Crystal record: V2CrB2 (P4/mbm)

The starting structure is that of Nb2CrB2 (P4/mbm), with Nb replaced by V.

VASP relaxed the atoms and the lattice in PBE, with PBE PAW potentials (B, V_pv, Cr_pv), a 520 eV cutoff, Gaussian smearing of 0.1 eV and 5×5×9 k-points along the computed cell's own vectors. The spins are collinear and spin–orbit coupling is left out, so no moment has an orbital part. An atom's moment is the part within a sphere round it, so the atoms' moments needn't add up to the cell's.

Computing times, on virtual CPUs of a shared server
Method | k-points | Work | Runs | Total CPU time
PBE (VASP) | 5×5×9 | 1 cell of 10 atoms, relaxed | 5 | 79 min
A total includes any relaxation, mostly from another method's geometry, and further runs for band edges, spin states, other properties or references, whose cells and meshes can differ.

The PBE formation energy is against the pure elements, each relaxed by the same method, and has no fitted corrections. In a test on known compounds, such values lay typically 0.05 eV per atom from measured enthalpies, and over 0.18 in one case of ten. It doesn't show whether the crystal is stable against other compounds.

The crystal is tetragonal (P4/mbm). Its 10-atom cell in fractional coordinates:
a, b, c = 5.64, 5.64, 3.003 Å; α, β, γ = 90°, 90°, 90°
B 0.6129 0.1129 0
B 0.3871 0.8871 0
B 0.8871 0.6129 0
B 0.1129 0.3871 0
V 0.1787 0.6787 0.5
V 0.8213 0.3213 0.5
V 0.3213 0.1787 0.5
V 0.6787 0.8213 0.5
Cr 0.5 0.5 0
Cr 0 0 0

Spin moments in μB, in the same order of atoms:
PBE: 0.00 0.00 0.00 0.00 0.00 0.00 0.00 0.00 0.00 0.00

Property | Method and value
Net spin moment of the 10-atom cell | PBE gives 0.00 μB
Formation energy | PBE gives −0.696 eV/atom
Volume | PBE gives 9.55 Å³ per atom

In PBE the state given has no atom with a moment of 0.1 μB or more, and no gap or one of under 0.1 eV. Its spins started with sizes of 2.5 μB on V and 3 μB on Cr. The crystal was first relaxed from a start with parallel spins, and two other patterns of signs were then tried at that geometry. Both ended with much the same moments as the first. An order that wasn't tried may lie lower. The relaxation kept the symmetry of the atoms and their starting spins. Any distortions of under 0.02 Å were then averaged out.